Computed properties of CeYCu2Zn2P4 (Pc)

CeYCu2Zn2P4 was derived from CeCuZnP2 (P3m1) by making a 2 + 2 superlattice of Ce and Y (11-20) planes.

The geometry is from PBE (VASP, 500 eV cutoff) under symmetry constraints. Values from the machine-learned potential PET-OMat-S follow a separate relaxation.

Computing times, on virtual CPUs of a shared server
Method | k-points | One run
PBE (VASP) | 5×4×4 | 87 min on 16 CPUs
PET-OMat-S | n/a | under 1 s on 1 CPU
One run is the wall time to compute the 20-atom cell from scratch, at fixed geometry with those k-points, plus any analysis of its bands, orbitals and charges, which differs between methods.

The formation energy's elemental references include orthorhombic P. The spins were started parallel, and another order may lie lower.

data_CeYCu2Zn2P4
_symmetry_space_group_name_H-M 'Pc'
_symmetry_Int_Tables_number 7
_cell_length_a 6.615
_cell_length_b 7.992
_cell_length_c 6.925
_cell_angle_alpha 90
_cell_angle_beta 90.06
_cell_angle_gamma 90
loop_
_atom_site_label
_atom_site_fract_x
_atom_site_fract_y
_atom_site_fract_z
P1 0.7448 0.6227 0.3331
P2 0.7405 0.1275 0.3327
P3 0.2583 0.6244 0.0013
P4 0.2621 0.1258 0.9995
Cu1 0.3583 0.6228 0.3361
Cu2 0.3582 0.1272 0.3314
Zn1 0.6244 0.3764 0.4998
Zn2 0.6275 0.1263 0.9993
Y1 0.0155 0.3757 0.1665
Ce1 0.0103 0.1254 0.6667

Method | Formation energy (eV/atom) | Spin moment per atom (μB) | Volume per atom (Å³) | Bulk modulus (GPa)
PBE | −0.767 | 0.09 | 18.30 | n/a
PET-OMat-S | −0.774 | n/a | 18.22 | 84

It has no band gap in PBE, and the states at the Fermi level are mainly Ce f. Local-orbital PBE in the program CP2K has no result, as it didn't converge within the allowed steps.

At 0 K, PET-OMat-S finds no imaginary vibration in a supercell of 80 atoms.